Relaxed structures: HfZr5Ru4

Films of HfZr5Ru4 with (110) faces were cut to different thicknesses. Each has the bulk's composition, and bare surfaces. Indices refer to the conventional cell of the ordered crystal (P4/mmm). The in-plane lattice was held at the bulk's, and all atoms relaxed.

The (110) surface of HfZr5Ru4 (P4/mmm), 4.6 Å film, relaxed in r2SCAN:
20
Lattice="17.2398 0 0 0 4.612 0 0 0 15.2862" pbc="T T F"
Zr 2.236 0 6.534
Zr 5.425 0 6.489
Zr 8.62 0 6.495
Zr 11.815 0 6.489
Zr 15.004 0 6.534
Hf 0 2.306 6.725
Ru 3.738 2.306 6.681
Ru 6.996 2.306 6.692
Ru 10.244 2.306 6.692
Ru 13.502 2.306 6.681
Hf 0 0 8.562
Ru 3.738 0 8.606
Ru 6.996 0 8.594
Ru 10.244 0 8.594
Ru 13.502 0 8.606
Zr 2.236 2.306 8.752
Zr 5.425 2.306 8.798
Zr 8.62 2.306 8.791
Zr 11.815 2.306 8.798
Zr 15.004 2.306 8.752

The (110) surface of HfZr5Ru4 (P4/mmm), 4.6 Å film, relaxed in PBEsol:
20
Lattice="17.0342 0 0 0 4.5724 0 0 0 15.2862" pbc="T T F"
Zr 2.172 0 6.523
Zr 5.341 0 6.493
Zr 8.517 0 6.498
Zr 11.693 0 6.493
Zr 14.862 0 6.523
Hf 0 2.286 6.726
Ru 3.67 2.286 6.697
Ru 6.906 2.286 6.703
Ru 10.128 2.286 6.703
Ru 13.364 2.286 6.697
Hf 0 0 8.561
Ru 3.67 0 8.59
Ru 6.906 0 8.583
Ru 10.128 0 8.583
Ru 13.364 0 8.59
Zr 2.172 2.286 8.763
Zr 5.341 2.286 8.793
Zr 8.517 2.286 8.788
Zr 11.693 2.286 8.793
Zr 14.862 2.286 8.763

The (110) surface of HfZr5Ru4 (P4/mmm), 6.9 Å film, relaxed in r2SCAN:
30
Lattice="17.2398 0 0 0 4.612 0 0 0 17.5724" pbc="T T F"
Zr 2.207 0 6.488
Zr 5.392 0 6.453
Zr 8.62 0 6.457
Zr 11.848 0 6.453
Zr 15.033 0 6.488
Hf 0 2.306 6.646
Ru 3.683 2.306 6.642
Ru 6.985 2.306 6.649
Ru 10.255 2.306 6.649
Ru 13.557 2.306 6.642
Hf 0 0 8.786
Ru 3.72 0 8.786
Ru 6.988 0 8.786
Ru 10.252 0 8.786
Ru 13.52 0 8.786
Zr 2.101 2.306 8.786
Zr 5.379 2.306 8.786
Zr 8.62 2.306 8.786
Zr 11.861 2.306 8.786
Zr 15.138 2.306 8.786
Hf 0 2.306 10.926
Ru 3.683 2.306 10.931
Ru 6.985 2.306 10.923
Ru 10.255 2.306 10.923
Ru 13.557 2.306 10.931
Zr 2.207 0 11.084
Zr 5.392 0 11.119
Zr 8.62 0 11.115
Zr 11.848 0 11.119
Zr 15.033 0 11.084

The (110) surface of HfZr5Ru4 (P4/mmm), 6.9 Å film, relaxed in PBEsol:
30
Lattice="17.0342 0 0 0 4.5724 0 0 0 17.5724" pbc="T T F"
Zr 2.161 0 6.501
Zr 5.319 0 6.468
Zr 8.517 0 6.474
Zr 11.715 0 6.468
Zr 14.873 0 6.501
Hf 0 2.286 6.653
Ru 3.626 2.286 6.658
Ru 6.899 2.286 6.663
Ru 10.135 2.286 6.663
Ru 13.408 2.286 6.658
Hf 0 0 8.786
Ru 3.661 0 8.786
Ru 6.899 0 8.786
Ru 10.135 0 8.786
Ru 13.373 0 8.786
Zr 2.056 2.286 8.786
Zr 5.307 2.286 8.786
Zr 8.517 2.286 8.786
Zr 11.727 2.286 8.786
Zr 14.978 2.286 8.786
Hf 0 2.286 10.919
Ru 3.626 2.286 10.915
Ru 6.899 2.286 10.91
Ru 10.135 2.286 10.91
Ru 13.408 2.286 10.915
Zr 2.161 0 11.071
Zr 5.319 0 11.105
Zr 8.517 0 11.098
Zr 11.715 0 11.105
Zr 14.873 0 11.071

The (110) surface of HfZr5Ru4 (P4/mmm), 9.1 Å film, relaxed in r2SCAN:
40
Lattice="17.2398 0 0 0 4.612 0 0 0 19.8586" pbc="T T F"
Zr 2.251 0 6.436
Zr 14.989 0 6.436
Zr 5.406 0 6.455
Zr 8.62 0 6.454
Zr 11.834 0 6.455
Hf 0 2.306 6.527
Ru 3.705 2.306 6.657
Ru 6.987 2.306 6.68
Ru 10.253 2.306 6.68
Ru 13.535 2.306 6.657
Hf 0 0 8.498
Ru 3.675 0 8.746
Ru 13.565 0 8.746
Zr 2.039 2.306 8.723
Zr 15.2 2.306 8.723
Ru 6.971 0 8.77
Ru 10.269 0 8.77
Zr 5.34 2.306 8.77
Zr 8.62 2.306 8.768
Zr 11.9 2.306 8.77
Zr 2.039 0 11.135
Zr 5.34 0 11.089
Zr 8.62 0 11.09
Zr 11.9 0 11.089
Zr 15.2 0 11.135
Ru 3.675 2.306 11.113
Ru 6.971 2.306 11.088
Ru 10.269 2.306 11.088
Ru 13.565 2.306 11.113
Hf 0 2.306 11.36
Ru 3.705 0 13.202
Ru 6.987 0 13.178
Ru 10.253 0 13.178
Ru 13.535 0 13.202
Hf 0 0 13.332
Zr 2.251 2.306 13.423
Zr 5.406 2.306 13.403
Zr 8.62 2.306 13.405
Zr 11.834 2.306 13.403
Zr 14.989 2.306 13.423

The (110) surface of HfZr5Ru4 (P4/mmm), 9.1 Å film, relaxed in PBEsol:
40
Lattice="17.0342 0 0 0 4.5724 0 0 0 19.8586" pbc="T T F"
Zr 2.201 0 6.46
Zr 5.333 0 6.48
Zr 8.517 0 6.479
Zr 11.702 0 6.48
Zr 14.833 0 6.46
Hf 0 2.286 6.564
Ru 3.643 2.286 6.684
Ru 6.899 2.286 6.699
Ru 10.135 2.286 6.699
Ru 13.391 2.286 6.684
Hf 0 0 8.529
Zr 1.999 2.286 8.748
Zr 15.035 2.286 8.748
Ru 3.619 0 8.753
Ru 6.884 0 8.775
Ru 10.15 0 8.775
Ru 13.415 0 8.753
Zr 5.269 2.286 8.779
Zr 8.517 2.286 8.778
Zr 11.765 2.286 8.779
Zr 1.999 0 11.111
Zr 5.269 0 11.079
Zr 8.517 0 11.08
Zr 11.765 0 11.079
Zr 15.035 0 11.111
Ru 3.619 2.286 11.106
Ru 6.884 2.286 11.084
Ru 10.15 2.286 11.084
Ru 13.415 2.286 11.106
Hf 0 2.286 11.33
Ru 3.643 0 13.175
Ru 6.899 0 13.16
Ru 10.135 0 13.16
Ru 13.391 0 13.175
Hf 0 0 13.295
Zr 2.201 2.286 13.399
Zr 5.333 2.286 13.378
Zr 8.517 2.286 13.38
Zr 11.702 2.286 13.378
Zr 14.833 2.286 13.399
